Relaxed structures: Ca2In8Sn

In Ca2In8Sn, one Ca atom in 6 was replaced by Sc, Sr or Hf. All runs used one cell of 33 atoms, in which the atoms and the lattice relaxed.

Ca2In8Sn (Cmmm), relaxed in HISS:
{"group": "Cmmm", "cell": {"a": 6.623, "b": 6.636, "c": 13.634}, "sites": [["Ca", "4k", 0, 0, 0.3276], ["In", "4f", 0.25, 0.25, 0.5], ["In", "4l", 0, 0.5, 0.3283], ["In", "8m", 0.25, 0.25, 0.1528], ["Sn", "2a", 0, 0, 0]]}

Sc substituting for Ca in Ca2In8Sn (Cmmm), 1 in 6, relaxed in r2SCAN:
{"group": "Cmm2", "cell": {"a": 6.524, "b": 19.557, "c": 13.767}, "sites": [["Ca", "2a", 0, 0, 0.3299], ["Ca", "4e", 0, 0.3308, 0.6729], ["Ca", "4e", 0, 0.3342, 0.3314], ["In", "2b", 0, 0.5, 0.3298], ["In", "2b", 0, 0.5, 0.6708], ["In", "4c", 0.25, 0.25, 0.1542], ["In", "4c", 0.25, 0.25, 0.5011], ["In", "4c", 0.25, 0.25, 0.8473], ["In", "4e", 0, 0.1625, 0.6714], ["In", "4e", 0, 0.1669, 0.3307], ["In", "8f", 0.2447, 0.0806, 0.8398], ["In", "8f", 0.2492, 0.0823, 0.5033], ["In", "8f", 0.2498, 0.4161, 0.155], ["Sc", "2a", 0, 0, 0.6638], ["Sn", "2a", 0, 0, 0.0013], ["Sn", "4e", 0, 0.3356, 0.9971]]}

Sc substituting for Ca in Ca2In8Sn (Cmmm), 1 in 6, relaxed in PBEsol:
{"group": "Cmm2", "cell": {"a": 6.459, "b": 19.381, "c": 13.631}, "sites": [["Ca", "2a", 0, 0, 0.3297], ["Ca", "4e", 0, 0.3312, 0.6725], ["Ca", "4e", 0, 0.3341, 0.3313], ["In", "2b", 0, 0.5, 0.3306], ["In", "2b", 0, 0.5, 0.6703], ["In", "4c", 0.25, 0.25, 0.1545], ["In", "4c", 0.25, 0.25, 0.5013], ["In", "4c", 0.25, 0.25, 0.8461], ["In", "4e", 0, 0.1629, 0.6709], ["In", "4e", 0, 0.1669, 0.3311], ["In", "8f", 0.2453, 0.0809, 0.8395], ["In", "8f", 0.2489, 0.0822, 0.5032], ["In", "8f", 0.2495, 0.4162, 0.1558], ["Sc", "2a", 0, 0, 0.6648], ["Sn", "2a", 0, 0, 0.001], ["Sn", "4e", 0, 0.3357, 0.9971]]}

Sc substituting for Ca in Ca2In8Sn (Cmmm), 1 in 6, relaxed in HISS:
{"group": "Cmm2", "cell": {"a": 6.545, "b": 19.612, "c": 13.727}, "sites": [["Ca", "2a", 0, 0, 0.3292], ["Ca", "4e", 0, 0.3304, 0.674], ["Ca", "4e", 0, 0.3341, 0.3306], ["In", "2b", 0, 0.5, 0.3289], ["In", "2b", 0, 0.5, 0.6713], ["In", "4c", 0.25, 0.25, 0.1527], ["In", "4c", 0.25, 0.25, 0.5013], ["In", "4c", 0.25, 0.25, 0.8489], ["In", "4e", 0, 0.1622, 0.6715], ["In", "4e", 0, 0.1669, 0.3309], ["In", "8f", 0.2441, 0.0804, 0.8405], ["In", "8f", 0.2496, 0.0821, 0.5036], ["In", "8f", 0.2499, 0.416, 0.1538], ["Sc", "2a", 0, 0, 0.6646], ["Sn", "2a", 0, 0, 0.0012], ["Sn", "4e", 0, 0.336, 0.9966]]}

Sc substituting for Ca in Ca2In8Sn (Cmmm), 1 in 6, relaxed in HSE06:
{"group": "Cmm2", "cell": {"a": 6.584, "b": 19.731, "c": 13.718}, "sites": [["Ca", "2a", 0, 0, 0.329], ["Ca", "4e", 0, 0.3306, 0.674], ["Ca", "4e", 0, 0.3341, 0.3307], ["In", "2b", 0, 0.5, 0.3288], ["In", "2b", 0, 0.5, 0.6712], ["In", "4c", 0.25, 0.25, 0.1527], ["In", "4c", 0.25, 0.25, 0.5013], ["In", "4c", 0.25, 0.25, 0.8488], ["In", "4e", 0, 0.1624, 0.672], ["In", "4e", 0, 0.1669, 0.3303], ["In", "8f", 0.2443, 0.0803, 0.8404], ["In", "8f", 0.2492, 0.0821, 0.5036], ["In", "8f", 0.2497, 0.416, 0.1541], ["Sc", "2a", 0, 0, 0.6644], ["Sn", "2a", 0, 0, 0.0016], ["Sn", "4e", 0, 0.3363, 0.9965]]}

Sr substituting for Ca in Ca2In8Sn (Cmmm), 1 in 6, relaxed in r2SCAN:
{"group": "Cmm2", "cell": {"a": 6.667, "b": 19.951, "c": 13.609}, "sites": [["Ca", "2a", 0, 0, 0.3275], ["Ca", "4e", 0, 0.3337, 0.3266], ["Ca", "4e", 0, 0.335, 0.67], ["In", "2b", 0, 0.5, 0.3276], ["In", "2b", 0, 0.5, 0.6723], ["In", "4c", 0.25, 0.25, 0.1567], ["In", "4c", 0.25, 0.25, 0.4987], ["In", "4c", 0.25, 0.25, 0.8451], ["In", "4e", 0, 0.1665, 0.3279], ["In", "4e", 0, 0.1696, 0.67], ["In", "8f", 0.2443, 0.4128, 0.8506], ["In", "8f", 0.248, 0.0822, 0.1523], ["In", "8f", 0.2494, 0.4162, 0.4976], ["Sn", "2a", 0, 0, 0.9935], ["Sn", "4e", 0, 0.3307, 0.0046], ["Sr", "2a", 0, 0, 0.6777]]}

Sr substituting for Ca in Ca2In8Sn (Cmmm), 1 in 6, relaxed in PBEsol:
{"group": "Cmm2", "cell": {"a": 6.581, "b": 19.718, "c": 13.52}, "sites": [["Ca", "2a", 0, 0, 0.3274], ["Ca", "4e", 0, 0.3336, 0.3267], ["Ca", "4e", 0, 0.3347, 0.6705], ["In", "2b", 0, 0.5, 0.3281], ["In", "2b", 0, 0.5, 0.6718], ["In", "4c", 0.25, 0.25, 0.1571], ["In", "4c", 0.25, 0.25, 0.4986], ["In", "4c", 0.25, 0.25, 0.8443], ["In", "4e", 0, 0.1665, 0.3291], ["In", "4e", 0, 0.1692, 0.6693], ["In", "8f", 0.2457, 0.4136, 0.8496], ["In", "8f", 0.2488, 0.0828, 0.1532], ["In", "8f", 0.249, 0.4163, 0.4979], ["Sn", "2a", 0, 0, 0.996], ["Sn", "4e", 0, 0.3306, 0.0032], ["Sr", "2a", 0, 0, 0.6767]]}

Sr substituting for Ca in Ca2In8Sn (Cmmm), 1 in 6, relaxed in HISS:
{"group": "Cmm2", "cell": {"a": 6.685, "b": 20.009, "c": 13.588}, "sites": [["Ca", "2a", 0, 0, 0.3269], ["Ca", "4e", 0, 0.3335, 0.3258], ["Ca", "4e", 0, 0.3348, 0.6709], ["In", "2b", 0, 0.5, 0.3275], ["In", "2b", 0, 0.5, 0.6731], ["In", "4c", 0.25, 0.25, 0.1553], ["In", "4c", 0.25, 0.25, 0.4988], ["In", "4c", 0.25, 0.25, 0.8465], ["In", "4e", 0, 0.1668, 0.3277], ["In", "4e", 0, 0.1694, 0.6703], ["In", "8f", 0.2446, 0.4127, 0.8514], ["In", "8f", 0.2476, 0.0822, 0.151], ["In", "8f", 0.2493, 0.4163, 0.498], ["Sn", "2a", 0, 0, 0.9925], ["Sn", "4e", 0, 0.3308, 0.0046], ["Sr", "2a", 0, 0, 0.6786]]}

Sr substituting for Ca in Ca2In8Sn (Cmmm), 1 in 6, relaxed in HSE06:
{"group": "Cmm2", "cell": {"a": 6.712, "b": 20.095, "c": 13.617}, "sites": [["Ca", "2a", 0, 0, 0.3269], ["Ca", "4e", 0, 0.3336, 0.326], ["Ca", "4e", 0, 0.3348, 0.6708], ["In", "2b", 0, 0.5, 0.3277], ["In", "2b", 0, 0.5, 0.6728], ["In", "4c", 0.25, 0.25, 0.1557], ["In", "4c", 0.25, 0.25, 0.4987], ["In", "4c", 0.25, 0.25, 0.8459], ["In", "4e", 0, 0.1667, 0.3279], ["In", "4e", 0, 0.1695, 0.6702], ["In", "8f", 0.245, 0.4128, 0.8513], ["In", "8f", 0.2482, 0.0823, 0.1514], ["In", "8f", 0.2495, 0.4161, 0.4979], ["Sn", "2a", 0, 0, 0.9935], ["Sn", "4e", 0, 0.3306, 0.0042], ["Sr", "2a", 0, 0, 0.6783]]}

Hf substituting for Ca in Ca2In8Sn (Cmmm), 1 in 6, relaxed in r2SCAN:
33
Lattice="-4.5919 -4.5922 -0.0006 -9.1951 4.6036 -0.0054 -0.0062 0.0041 -13.7806" pbc="T T T"
Sn -9.243 0.054 -13.76
In -6.899 0.002 -11.703
In -4.607 2.301 -11.703
In -4.584 -2.368 -11.554
In -2.232 -0.019 -11.552
In -9.222 2.391 -11.552
In -11.581 0.034 -11.549
In -6.822 -2.371 -9.251
Ca -9.147 -0.044 -9.288
Ca -4.654 0.055 -9.285
In -6.976 2.377 -9.253
In -2.304 -2.294 -9.246
Hf -9.202 4.599 -9.08
In -4.583 -2.308 -6.94
In -11.509 0.028 -6.945
In -6.902 0.005 -6.915
In -2.293 -0.017 -6.937
In -9.22 2.317 -6.943
In -4.604 2.303 -6.915
In -6.902 -2.289 -4.56
Ca -9.216 0.024 -4.582
Ca -4.59 -0.01 -4.578
Ca -0.007 0.002 -4.561
In -6.903 2.304 -4.568
In -2.303 -2.297 -4.541
In -9.201 -2.282 -2.135
In -4.61 -2.294 -2.144
In -11.496 0.004 -2.143
In -6.907 0.012 -2.134
In -2.302 0.009 -2.147
In -9.193 2.308 -2.145
Sn -4.57 -0.024 -0.006
Sn -0.009 0.005 -0.011

Hf substituting for Ca in Ca2In8Sn (Cmmm), 1 in 6, relaxed in PBEsol:
33
Lattice="-4.5477 -4.5476 0.0009 -9.1068 4.5589 0.0014 0.0021 0.0004 -13.6558" pbc="T T T"
Sn -4.515 -0.034 -13.632
Sn -9.153 0.059 -13.616
In -6.829 0.004 -11.568
In -4.556 2.277 -11.572
In -4.536 -2.345 -11.446
In -11.459 0.025 -11.443
In -2.209 -0.018 -11.444
In -9.129 2.359 -11.439
In -6.763 -2.339 -9.163
In -2.278 -2.279 -9.15
Ca -9.065 -0.038 -9.193
Ca -4.597 0.044 -9.192
In -6.896 2.342 -9.161
Hf -9.107 4.555 -9.018
In -4.54 -2.289 -6.872
In -11.397 0.02 -6.87
In -6.832 0.004 -6.852
In -2.263 -0.015 -6.875
In -9.122 2.297 -6.872
In -4.556 2.278 -6.852
In -6.833 -2.267 -4.525
In -2.277 -2.274 -4.517
Ca -9.119 0.02 -4.534
Ca -4.545 -0.009 -4.536
Ca -0.004 0 -4.514
In -6.831 2.279 -4.527
In -9.108 -2.264 -2.11
In -4.563 -2.266 -2.136
In -11.378 0.005 -2.132
In -6.837 0.007 -2.109
In -2.286 0.011 -2.137
In -9.101 2.28 -2.134
Sn -0.008 0.002 -0.021

Hf substituting for Ca in Ca2In8Sn (Cmmm), 1 in 6, relaxed in HISS:
33
Lattice="-4.6032 -4.6016 0.0014 -9.2149 4.6101 -0.0035 -0.0023 0.0063 -13.7521" pbc="T T T"
Sn -0.01 0.009 -13.749
Sn -9.273 0.066 -13.722
In -6.91 0.004 -11.708
In -4.612 2.303 -11.711
In -4.595 -2.371 -11.537
In -11.61 0.034 -11.522
In -2.237 -0.013 -11.537
In -9.242 2.4 -11.524
Ca -9.159 -0.052 -9.284
Ca -4.67 0.062 -9.281
In -6.827 -2.383 -9.228
In -2.308 -2.296 -9.232
In -6.995 2.386 -9.227
Hf -9.22 4.607 -9.061
In -4.584 -2.309 -6.927
In -11.53 0.032 -6.929
In -6.915 0.004 -6.901
In -2.298 -0.024 -6.926
In -9.242 2.318 -6.928
In -4.611 2.306 -6.901
In -6.914 -2.296 -4.555
Ca -9.233 0.022 -4.56
Ca -4.596 -0.01 -4.555
In -6.917 2.307 -4.565
In -2.304 -2.301 -4.513
Ca -0.004 0.002 -4.545
In -9.223 -2.284 -2.111
In -4.62 -2.307 -2.123
In -11.524 -0.002 -2.121
In -6.926 0.009 -2.115
In -2.3 0.015 -2.124
In -9.204 2.314 -2.123
Sn -4.579 -0.032 -0.019

Hf substituting for Ca in Ca2In8Sn (Cmmm), 1 in 6, relaxed in HSE06:
33
Lattice="-4.6261 -4.6261 -0.0002 -9.2633 4.6372 -0.0048 -0.0052 0.0044 -13.763" pbc="T T T"
Sn -9.324 0.073 -13.733
In -6.951 0.006 -11.71
In -4.642 2.319 -11.712
In -4.617 -2.384 -11.547
In -11.672 0.035 -11.538
In -2.248 -0.017 -11.546
In -9.294 2.413 -11.534
Ca -9.21 -0.05 -9.288
Ca -4.693 0.06 -9.288
In -6.866 -2.393 -9.247
In -2.323 -2.312 -9.239
In -7.03 2.396 -9.243
Hf -9.265 4.631 -9.068
In -4.613 -2.327 -6.933
In -11.594 0.03 -6.934
In -6.95 0.002 -6.909
In -2.307 -0.021 -6.932
In -9.29 2.334 -6.934
In -4.634 2.317 -6.908
In -6.951 -2.307 -4.556
Ca -9.28 0.021 -4.567
Ca -4.622 -0.01 -4.565
In -6.951 2.318 -4.563
In -2.319 -2.313 -4.523
Ca -0.006 0.001 -4.541
In -9.268 -2.297 -2.117
In -4.647 -2.311 -2.13
In -11.581 0 -2.13
In -6.96 0.009 -2.117
In -2.32 0.017 -2.133
In -9.256 2.324 -2.134
Sn -4.598 -0.031 -0.007
Sn -0.012 0.003 -0.008
